YMnWO6 (C2/c)

The starting structure is that of TmCrTeO6 (P-31c), with Cr replaced by Mn, Tm replaced by Y, and Te replaced by W.

Method
VASP relaxed the atoms and the lattice in PBE+U, with PBE PAW potentials (O, Mn_pv, Y_sv, W_sv), a 520 eV cutoff, Gaussian smearing of 0.05 eV, U = 3.9 eV on Mn d, U = 6.2 eV on W d and 5×5×2 k-points along the computed cell's own vectors. r2SCAN was run once at that geometry, with no U, from the same starting spins. The spins are collinear and spin–orbit coupling is left out, so no moment has an orbital part. An atom's moment is the part within a sphere round it, so the atoms' moments needn't add up to the cell's. In a test, such moments on V to Ni lay typically 0.2 to 0.4 μB from measured ordered moments. In a test, a search of spin orders like the one below ended with antiparallel spins for three in four known antiferromagnets, and with parallel ones for seven in eight ferromagnets.

Computing times, on virtual CPUs of a shared Intel Xeon server
Method | k-points | Work | Runs | Total CPU time
PBE+U (VASP) | 5×5×2 | 1 cell of 18 atoms, relaxed | 26 | 6.8 h
r2SCAN (VASP) | 5×5×2 | 1 cell of 18 atoms, fixed geometry | 1 | 41 min
A total includes any relaxation, mostly from another method's geometry, and further runs for band edges, spin states, other properties or references, whose cells and meshes can differ.

The PBE+U formation energy is against the pure elements, each relaxed by the same method but with no U on Mn or W. It includes the fitted corrections of Wang et al. (2021) that the Materials Project uses: −0.687 eV for each O, −1.668 eV for each Mn and −4.438 eV for each W. In a test on known compounds, such values lay typically 0.05 eV per atom from measured enthalpies, and over 0.18 in one case of ten. It doesn't show whether the crystal is stable against other compounds.

Results
Net spin moment of the 18-atom cell: PBE+U gives 8.00 μB, r2SCAN gives 8.00 μB
Formation energy: PBE+U gives −2.704 eV/atom
Volume: PBE+U gives 12.81 Å³ per atom

In PBE+U the state given has parallel spins, and a gap at the computed k-points. Its spins started with sizes of 5 μB on Mn and 0.6 μB on W. The crystal was first relaxed from a start with parallel spins, and one other pattern of signs was then tried at that geometry. The first state was taken further. The other had antiparallel spins that cancel, and lay 22 meV per atom of Mn above it. An order that wasn't tried may lie lower. While the symmetry was kept, the lowest of these states had partly filled d levels and no gap. So it was relaxed again with no symmetry, which lets the d orbitals fill otherwise. That lowered it by 43 meV per atom, and gave the structure and values here. The orders weren't compared again. Any distortions of under 0.02 Å were then averaged out. The crystal started in the space group P-31c and ended in C2/c. That change may belong to this one state at 0 K, and need not be seen in a sample.

Structure
The crystal is monoclinic, C2/c (No. 15), with a = 5.329 Å, b = 8.840 Å, c = 9.792 Å, β = 91.8°. These and the sites are of the conventional cell, and the computed one has 18 atoms.

Element | Site | Position | Spin moment in PBE+U (μB) | Spin moment in r2SCAN (μB)
O | 8f | 0.1529, 0.3110, 0.3693 | 0.04 | 0.05
O | 8f | 0.3129, 0.1704, 0.1462 | −0.01 | 0.01
O | 8f | 0.3606, 0.4954, 0.1403 | −0.03 | −0.02
Mn | 4e | 0, 0.1712, 3/4 | 3.85 | 3.72
Y | 4b | 0, 1/2, 0 | 0.02 | 0.02
W | 4e | 0, 0.1668, 1/4 | 0.03 | 0.04